Hexagonal CrGa2 from first principles

CrGa2 was derived from CrB2 (P6/mmm) by replacing B by Ga.

Method
Structure relaxed by PBEsol in the program VASP. Relaxed separately: the machine-learned potential PET-OMat-S.

Computing times, on virtual CPUs of a shared Intel Xeon server
Method | k-points | One run
PBEsol (VASP) | 11×11×10 | not given
r2SCAN (GPAW) | 11×11×10 | 76 s on 4 CPUs
OFR2 (VASP) | 11×11×10 | not given
RPA@PBEsol (VASP) | n/a | not given
PET-OMat-S | n/a | under 1 s on 1 CPU
PBEsol+DMFT (w2dynamics) | 22×18×18 | not given
One run is the wall time to compute the 3-atom cell from scratch, at fixed geometry with those k-points, plus any analysis of its bands, orbitals and charges, which differs between methods. The RPA's time for a cell covers about twenty starts of its program, on the primitive cell and several k-meshes, which count as one run. DMFT's k-points and times are for primitive cells, which can have fewer atoms, and one run covers its bands and all the iterations of its loop.

The cell's proportions changed by 52% as it relaxed. A machine-learned potential finds that this structure, once disturbed, distorts and gains at least 119 meV per atom. The anisotropy is the energy with the spins across an axis, as a mean over such directions, less that with them along it. Here that axis is the crystal's main axis of symmetry. It is the spin-orbit part alone, with no dipolar or shape energy, for a perfectly ordered crystal at 0 K, from the magnetic force theorem on a finer k-mesh than the one listed (in the first method, 18×18×23). In tests on 17 metals, PBEsol gave the measured sign for 16, but came within a factor of two for only 10. Bulk CrGa2 was computed with parallel spins. At its relaxed geometry under PBEsol, the lower of two antiparallel starts ends about 35 meV per magnetic atom higher, and no other order was tried.

Structure
The crystal is hexagonal, P6/mmm (No. 191), with a = 4.243 Å, c = 2.791 Å. Its sites are Ga 2d (1/3, 2/3, 1/2); Cr 1a (0, 0, 0).

Stability
At 0 K, PBEsol finds almost no stiffness against one strain, though LDA in the program GPAW finds no imaginary vibration at the zone centre. In PBEsol it is unstable against its elements. The RPA's numerical error is about 5 meV per atom in a crystal with a clear gap and 15 in one without (40 in a magnetic metal), or at times three times that, so it doesn't resolve smaller differences. Its formation energies count from magnetic elements whose own energies can be 0.1 to 0.2 eV per atom off. In RPA@PBEsol (VASP), at the PBEsol geometry and so with some strain energy, this crystal's formation energy from the elements is 0.141 eV/atom.

Properties
Formation energy (eV/atom): PBEsol gives 0.180, PET-OMat-S gives 0.182
Spin moment per atom (μB): PBEsol gives 0.92
Volume per atom (Å³): PBEsol gives 14.51, PET-OMat-S gives 14.98
Magnetocrystalline anisotropy (positive for an easy axis), in meV/atom: PBEsol gives 0.043

It has no band gap in PBEsol, and the states at the Fermi level are mainly Cr d. LDA in the program GPAW disagrees on the spin moment per atom, giving 0.00 μB. Dynamical mean-field theory (PBEsol+DMFT in w2dynamics; U = 4.5 eV and J = 0.7 eV on Cr d) describes the paramagnet at 600 K. Such results depend on U and J. The paramagnet is a bad metal, in which d electrons of Cr scatter too strongly to form quasiparticles, so it has no mass enhancement. It has unscreened d moments of up to 3.1 μB.